Hexagonal Sc5MnBi3 from first principles

The starting structure is that of Hf5CuSb3 (P63/mcm), with Cu replaced by Mn, Hf replaced by Sc, and Sb replaced by Bi.

Method
VASP relaxed the atoms and the lattice in PBE, with PBE PAW potentials (Sc_sv, Mn_pv, Bi), a 520 eV cutoff, Gaussian smearing of 0.1 eV and 4×4×5 k-points along the computed cell's own vectors. The spins are collinear and spin–orbit coupling is left out, so no moment has an orbital part. An atom's moment is the part within a sphere round it, so the atoms' moments needn't add up to the cell's. In a test, such moments on V to Ni lay typically 0.2 to 0.4 μB from measured ordered moments. In a test, a search of spin orders like the one below ended with antiparallel spins for three in four known antiferromagnets, and with parallel ones for seven in eight ferromagnets.

Computing times, on virtual CPUs of a shared Intel Xeon server
Method | k-points | Work | Runs | Total CPU time
PBE (VASP) | 4×4×5 | 1 cell of 18 atoms, relaxed | 4 | 2.7 h
A total includes any relaxation, mostly from another method's geometry, and further runs for band edges, spin states, other properties or references, whose cells and meshes can differ.

The PBE formation energy is against the pure elements, each relaxed by the same method, and has no fitted corrections. In a test on known compounds, such values lay typically 0.05 eV per atom from measured enthalpies, and over 0.18 in one case of ten. It doesn't show whether the crystal is stable against other compounds.

Structure
The crystal is hexagonal (P63/mcm). Its 18-atom cell in fractional coordinates:
a, b, c = 8.872, 8.872, 6.038 Å; α, β, γ = 90°, 90°, 120°
Sc 0.3333 0.6667 0.5
Sc 0.6667 0.3333 0.5
Sc 0.6667 0.3333 0
Sc 0.3333 0.6667 0
Sc 0.7568 0 0.25
Sc 0 0.7568 0.25
Sc 0.2432 0.2432 0.25
Sc 0.2432 0 0.75
Sc 0 0.2432 0.75
Sc 0.7568 0.7568 0.75
Mn 0 0 0
Mn 0 0 0.5
Bi 0.3907 0 0.25
Bi 0 0.3907 0.25
Bi 0.6093 0.6093 0.25
Bi 0.6093 0 0.75
Bi 0 0.6093 0.75
Bi 0.3907 0.3907 0.75

Spin moments in μB, in the same order of atoms:
PBE: −0.26 −0.26 −0.26 −0.26 −0.18 −0.18 −0.18 −0.18 −0.18 −0.18 1.74 1.74 0.04 0.04 0.04 0.04 0.04 0.04

Results
Net spin moment of the 18-atom cell: PBE gives 0.89 μB
Formation energy: PBE gives −0.401 eV/atom
Volume: PBE gives 22.86 Å³ per atom

In PBE the state given has parallel spins, and no gap or one of under 0.1 eV. Its spins started with sizes of 4 μB on Mn. The crystal was first relaxed from a start with parallel spins, and one other pattern of signs was then tried at that geometry. The first state is the one given. The other had antiparallel spins that cancel, and lay 93 meV per atom of Mn above it. An order that wasn't tried may lie lower. The relaxation kept the symmetry of the atoms and their starting spins. Any distortions of under 0.02 Å were then averaged out.